Crystal record: BaSrCa4SeTe5 (C2/m)

BaSrCa4SeTe5 was built from Sr6SeTe5 (C2/m) by replacing 66.7% of the Sr by Ca in an ordered pattern, then making a 2 + 2 superlattice of Sr and Ba (001) planes (on the ordered crystal's own axes).

How was it computed?
The geometry is from HSE06 (VASP, 520 eV cutoff) under symmetry constraints. Values from r2SCAN (VASP) follow a separate relaxation.

Computing times, on virtual CPUs of a shared Intel Xeon server
Method | k-points | One run
HSE06 (VASP) | 2×2×1 | 9.4 min on 16 CPUs
r2SCAN (VASP) | 3×3×2 | 6.6 min on 16 CPUs
LC-ωPBE (VASP) | 2×2×1 | 7.3 min on 16 CPUs
One run is the wall time to compute the 24-atom cell from scratch, at fixed geometry with those k-points, plus any analysis of its bands, orbitals and charges, which differs between methods. Semilocal runs correct the energies, forces and stresses of HSE06 (VASP) for a coarse k-mesh, and a single run's time leaves them out.

Spin-orbit coupling is left out of the properties listed below, though the crystal holds Te. The HSE06 k-mesh is coarse, which can put its gap about 0.05 eV off.

Where are the atoms?
data_BaSrCa4SeTe5
_symmetry_space_group_name_H-M 'C2/m'
_symmetry_Int_Tables_number 12
_cell_length_a 7.944
_cell_length_b 13.755
_cell_length_c 15.178
_cell_angle_alpha 90
_cell_angle_beta 99.92
_cell_angle_gamma 90
loop_
_atom_site_label
_atom_site_fract_x
_atom_site_fract_y
_atom_site_fract_z
Se1 0 0 0.5
Se2 0 0.5 0
Ba1 0.366 0 0.6242
Sr1 0.8602 0 0.1199
Ca1 0.1204 0.1603 0.3751
Ca2 0.3791 0.1606 0.1204
Te1 0.2405 0 0.2457
Te2 0.2518 0.3209 0.2455
Te3 0 0.3188 0.5
Te4 0 0.1733 0

What does the calculation predict?
Property | Method and value
Band gap (eV) | HSE06 gives 2.32, r2SCAN gives 1.95
Formation energy (eV/atom) | HSE06 gives −1.913, r2SCAN gives −1.997
Volume per atom (Å³) | HSE06 gives 34.03, r2SCAN gives 34.21

In HSE06 the gap is indirect; the valence edge is mainly Te p. LC-ωPBE typically makes a semiconductor's gap 4.5 eV too wide. The hybrid LC-ωPBE in the program VASP disagrees on the band gap, giving 6.67 eV. The machine-learned potential PET-OMAD-S+D3(BJ) disagrees on the volume per atom, giving 31.10 Å³.

What is known of its stability?
At 0 K, the machine-learned potential PET-OMAD-S+D3(BJ) finds no imaginary vibration at the zone centre.